TlRuCrO6 (P-31c)

This crystal was derived from TlIrCrO6 (P312) by replacing Ir by Ru, then rearranging the Cr and Ru atoms into a pattern of space group P-31c.

The geometry is from r2SCAN (VASP, 520 eV cutoff) under symmetry constraints. Values from the machine-learned potential SevenNet-0 follow a separate relaxation.

Computing times, on virtual CPUs of a shared Intel Xeon server
Method | k-points | One run
r2SCAN (VASP) | 7×7×4 | not given
r2SCAN (GPAW) | 7×7×4 | 1.8 h on 8 CPUs
HSE06 (VASP) | 4×4×2 | not given
SevenNet-0 | n/a | under 1 s on 1 CPU
One run is the wall time to compute the 18-atom cell from scratch, at fixed geometry with those k-points, plus any analysis of its bands, orbitals and charges, which differs between methods.

r2SCAN tends to overstate a metal's moments. r2SCAN often misses the gap of magnetic compounds like this one. The density of states is a broadened average over interpolated bands, and can be 20% or more from the value at the Fermi level itself. Bulk TlRuCrO6 (P-31c order) was computed with parallel spins. At its relaxed geometry under PBEsol, one antiparallel start ends within 15 meV per magnetic atom, so the true order is left open. That test may not hold for r2SCAN, which finds much larger moments.

{"space_group": "P-31c (No. 163)", "abc_angstrom": [5.086, 5.086, 9.408], "angles": [90, 90, 120], "sites": [["O", "12i", 0.0024, 0.3707, 0.3619], ["Cr", "2c", 0.3333, 0.6667, 0.25], ["Ru", "2d", 0.6667, 0.3333, 0.25], ["Tl", "2b", 0, 0, 0]]}

Formation energy (eV/atom): r2SCAN gives −1.328
Spin moment per atom (μB): r2SCAN gives 0.54
Volume per atom (Å³): r2SCAN gives 11.71, SevenNet-0 gives 12.25
Bulk modulus (GPa): SevenNet-0 gives 81
Density of states within 0.4 eV of E_F (states/eV per atom): r2SCAN gives 0.42

It has no band gap in r2SCAN, and the states at the Fermi level are mainly Cr d and O p. PBEsol+DMFT in the program w2dynamics has no result, as it moved more charge than its fixed density allows.

At 0 K, SevenNet-0 finds no imaginary vibration in a supercell of 72 atoms.